Crystal record: YSc3Ga2N6 (P2/m)

This crystal was built from YSc3In2N6 (P2/m; itself made from ScN by substitution) by replacing In by Ga.

We optimised the atoms and lattice with plane-wave HSE06 in our DFT code, keeping the symmetry. For comparison we relaxed it with r2SCAN (our DFT code) and r2SCAN+SOC (our DFT code).

Computing times, on virtual CPUs of a shared AMD EPYC server
Method | k-points | One run
HSE06 (our DFT code) | 5×8×3 | 77 s on 2 CPUs
HSE06 (VASP) | 3×5×2 | not given
r2SCAN (our DFT code) | 5×8×3 | 40 s on 1 CPU
r2SCAN+SOC (our DFT code) | 5×8×3 | 80 s on 1 CPU
HISS (our DFT code) | 3×4×2 | 41 s on 1 CPU
One run is the wall time to compute the 12-atom cell from scratch, at fixed geometry with those k-points, plus any analysis of its bands, orbitals and charges, which differs between methods. Semilocal runs correct the energies, forces and stresses of HSE06 (VASP) for a coarse k-mesh, and a single run's time leaves them out.

A machine-learned potential finds that this structure, once disturbed, distorts and gains at least 16 meV per atom.

{"space_group": "P2/m (No. 10)", "abc_angstrom": [5.538, 3.171, 7.727], "angles": [90, 90.44, 90], "sites": [["N", "1d", 0.5, 0, 0], ["N", "2n", 0.3186, 0.5, 0.3258], ["N", "2m", 0.1643, 0, 0.6778], ["N", "1b", 0, 0.5, 0], ["Sc", "2m", 0.1701, 0, 0.1581], ["Sc", "1f", 0, 0.5, 0.5], ["Y", "1g", 0.5, 0, 0.5], ["Ga", "2n", 0.6742, 0.5, 0.1654]]}

Band gap (eV): HSE06 gives 1.62, r2SCAN gives 0.94, r2SCAN+SOC gives 0.94
Formation energy (eV/atom): HSE06 gives −1.259, r2SCAN gives −1.361, r2SCAN+SOC gives −1.361
Volume per atom (Å³): HSE06 gives 11.31, r2SCAN gives 11.41, r2SCAN+SOC gives 11.42
Harmonic-mean electron mass (m_e): r2SCAN gives 0.257, r2SCAN+SOC gives 0.257

In HSE06 the gap is direct; the valence edge is mainly N p; the conduction edge is mainly Sc d and Y d. The hybrid HISS in our DFT code disagrees on the band gap, giving 2.26 eV. rVV10 in the program VASP disagrees on the band gap, giving 0.33 eV.

At 0 K, PBEsol in our DFT code finds it unstable, with imaginary vibration at the zone centre (down to 155i cm⁻¹).